Relaxed structures: V2SeS

In V2SeS, every V atom was replaced by Ti, Ni or Nb. Each began in the structure of V2SeS, and the atoms and the lattice relaxed within its symmetry.

V2SeS (P-6m2), spin-polarized, not the ground state, unstable to distortion according to a learned potential, relaxed in PBE (Quantum ESPRESSO):
{"group": "P-6m2", "cell": {"a": 3.567, "c": 5.857}, "sites": [["S", "1f", "2/3", "1/3", 0.5], ["Se", "1c", "1/3", "2/3", 0], ["V", "2g", 0, 0, 0.274]]}

Ti2SeS (P-6m2), relaxed in PBE (Quantum ESPRESSO):
{"group": "P-6m2", "cell": {"a": 3.331, "c": 6.663}, "sites": [["S", "1f", "2/3", "1/3", 0.5], ["Se", "1c", "1/3", "2/3", 0], ["Ti", "2g", 0, 0, 0.2634]]}

Nb2SeS (P-6m2), unstable to distortion according to a learned potential, relaxed in PBE (Quantum ESPRESSO):
{"group": "P-6m2", "cell": {"a": 3.353, "c": 6.875}, "sites": [["Nb", "2g", 0, 0, 0.2669], ["S", "1f", "2/3", "1/3", 0.5], ["Se", "1c", "1/3", "2/3", 0]]}

Ni2SeS (P-6m2), held on the lattice of V2SeS, relaxed in PBE (Quantum ESPRESSO):
{"group": "P-6m2", "cell": {"a": 3.566, "c": 5.857}, "sites": [["Ni", "2g", 0, 0, 0.2686], ["S", "1f", "2/3", "1/3", 0.5], ["Se", "1c", "1/3", "2/3", 0]]}
